Crystal record: RbTlZn2As2 (P-3m1)

RbTlZn2As2 was derived from RbTlZn2Sb2 (P-3m1) by replacing Sb by As.

Method
We optimised the atoms and lattice with plane-wave PBEsol in VASP, keeping the symmetry. We then ran the hybrid HSE06 (VASP) and the hybrid HSE12 (VASP) on the result. For comparison we relaxed it with the machine-learned potential PET-OMat-S.

Computing times, on virtual CPUs of a shared Intel Xeon server
Method | k-points | One run
PBEsol (VASP) | 9×9×3 | 75 s on 1 CPU
HSE06 (VASP) | 10×10×4 | 14 min on 16 CPUs
HSE12 (VASP) | 5×5×2 | 2.6 min on 16 CPUs
PET-OMat-S | n/a | under 1 s on 1 CPU
One run is the wall time to compute the 6-atom cell from scratch, at fixed geometry with those k-points, plus any analysis of its bands, orbitals and charges, which differs between methods. HSE06 (VASP) takes its exact exchange from every second k-point along each axis.

Spin-orbit coupling is left out of the properties listed below, though the crystal holds Tl. HSE12 is a refit of the screened hybrid HSE06, with more exact exchange.

Structure
The crystal is trigonal (P-3m1). Its primitive cell in POSCAR format:
RbTlZn2As2
1.0
4.1947 0 0
-2.0973 3.6327 0
0 0 10.2483
Zn Rb As Tl
2 1 2 1
Direct
0.3333 0.6667 0.2745
0.6667 0.3333 0.7255
0 0 0
0.3333 0.6667 0.739
0.6667 0.3333 0.261
0 0 0.5

Properties
Property | Method and value
Band gap (eV) | PBEsol gives 0.36, HSE06 gives 1.01, HSE12 gives 1.14
Formation energy (eV/atom) | PBEsol gives −0.231, PET-OMat-S gives −0.273
Volume per atom (Å³) | PBEsol gives 26.03, PET-OMat-S gives 27.98
Bulk modulus (GPa) | PBEsol gives 38, PET-OMat-S gives 33
Shear modulus (GPa) | PBEsol gives 23, PET-OMat-S gives 23
Debye temperature from elasticity (K) | PBEsol gives 216, PET-OMat-S gives 217

In PBEsol the gap is indirect; the valence edge is mainly As p and Tl s; the conduction edge is mainly As s and Zn s. MS-B86bl in the program VASP has no result, as its relaxation didn't settle in 14 steps.

Stability
At 0 K, PET-OMat-S finds no imaginary vibration in a supercell of 24 atoms.